Computed properties of Sr4Sc4In3Ga (I4mm)

Sr4Sc4In3Ga was built from SrScIn (P4/nmm) by replacing 25% of the In by Ga in an ordered pattern.

Method
The DFT code relaxed the cell in r2SCAN, with the DFT code's soft PAW datasets, plane waves to 500 eV, Gaussian smearing of 0.1 eV. A copy was also relaxed with PBEsol and the machine-learned potential PET-MAD-S 1.6.

Computing times, on virtual CPUs of a shared AMD EPYC server
Method | k-points | One run
r2SCAN | 5×5×5 | 90 s on 1 CPU
PBEsol | 5×5×5 | 47 s on 1 CPU
r2SCAN (second run) | 5×5×5 | 62 s on 1 CPU
HSE06 | 5×5×5 | 63 s on 8 CPUs
PET-MAD-S 1.6 | n/a | under 1 s on 1 CPU
One run is the wall time to compute the 12-atom cell from scratch, at fixed geometry with those k-points, plus any analysis of its bands, orbitals and charges, which differs between methods.

The density of states is a broadened average over interpolated bands, and can be 20% or more from the value at the Fermi level itself.

Structure
The crystal is tetragonal, I4mm (No. 107), with a = 7.066 Å, c = 15.141 Å. Its sites are Sc 8c (0.245, 0.245, 0.2476); Sr 2a (0, 0, 0.9277), 2a (0, 0, 0.4248), 4b (0, 1/2, 0.0745); Ga 2a (0, 0, 0.1555); In 2a (0, 0, 0.6469), 4b (0, 1/2, 0.3528).

Properties
Property | Method and value
Formation energy (eV/atom) | r2SCAN gives −0.450, PBEsol gives −0.349, PET-MAD-S 1.6 gives −0.466
Volume per atom (Å³) | r2SCAN gives 31.50, PBEsol gives 30.27, PET-MAD-S 1.6 gives 31.37
Bulk modulus (GPa) | PBEsol gives 37, PET-MAD-S 1.6 gives 37
Density of states within 0.4 eV of E_F (states/eV per atom) | r2SCAN gives 0.60, PBEsol gives 0.78
Shear modulus (GPa) | PBEsol gives 18, PET-MAD-S 1.6 gives 21
Debye temperature from elasticity (K) | PBEsol gives 220, PET-MAD-S 1.6 gives 236

It has no band gap in r2SCAN.

Stability
At 0 K, r2SCAN finds no imaginary vibration at the zone centre. Its r2SCAN energy of mixing from SrScIn and SrScGa in the P4/nmm structure is +4 meV/atom.